Crystal record: HfZr2Pt2NiAl3 (Imm2)

This crystal was modelled from HfZr2Pt2NiAl3 (Amm2) by rearranging the Zr and Hf atoms into a pattern of space group Imm2.

Our DFT code relaxed the cell in r2SCAN, with our DFT code's soft PAW datasets, plane waves to 500 eV, Gaussian smearing of 0.1 eV. That geometry also served for the hybrid HSE06 (our DFT code). A copy was also relaxed with PBEsol (our DFT code).

Computing times, on virtual CPUs of a shared AMD EPYC server
Method | k-points | One run
r2SCAN (our DFT code) | 6×6×6 | 2.3 min on 2 CPUs
r2SCAN (VASP) | 6×6×6 | not given
PBEsol (our DFT code) | 6×6×6 | 3 min on 1 CPU
r2SCAN (our DFT code, second run) | 6×6×6 | 1.9 min on 2 CPUs
HSE06 (our DFT code) | 6×6×6 | 2.2 min on 16 CPUs
HSE12s (our DFT code) | 6×6×6 | 2.1 min on 16 CPUs
One run is the wall time to compute the 18-atom cell from scratch, at fixed geometry with those k-points, plus any analysis of its bands, orbitals and charges, which differs between methods.

The properties listed below are for a state with no moment on Ni. HSE06 tends to make a metal's bands too wide and its moments too large, so a GGA is often nearer to measurement. The density of states is a broadened average over interpolated bands, and can be 20% or more from the value at the Fermi level itself.

data_HfZr2Pt2NiAl3
_symmetry_space_group_name_H-M 'Imm2'
_symmetry_Int_Tables_number 44
_cell_length_a 7.064
_cell_length_b 12.217
_cell_length_c 7.08
_cell_angle_alpha 90
_cell_angle_beta 90
_cell_angle_gamma 90
loop_
_atom_site_label
_atom_site_fract_x
_atom_site_fract_y
_atom_site_fract_z
Al1 0.2722 0 0.3571
Al2 0.2642 0.3786 0.2277
Ni1 0 0 0.5796
Ni2 0 0.5 0.1142
Zr1 0 0.1935 0.3841
Hf1 0 0.2936 0.9275
Zr2 0 0 0.0226
Zr3 0 0.5 0.4869
Pt1 0.2781 0.169 0.1084

Property | Method and value
Formation energy (eV/atom) | r2SCAN gives −0.990, PBEsol gives −0.928
Volume per atom (Å³) | r2SCAN gives 16.97, PBEsol gives 16.69
Density of states within 0.4 eV of E_F (states/eV per atom) | r2SCAN gives 0.40, HSE06 gives 0.31, PBEsol gives 0.47

It has no band gap in r2SCAN. It has none in HSE06 or HSE12s either.

At 0 K, the machine-learned potential SevenNet-l3i5 finds no imaginary vibration at the zone centre. In r2SCAN another ordering, of space group Cm, lies 4 meV/atom lower.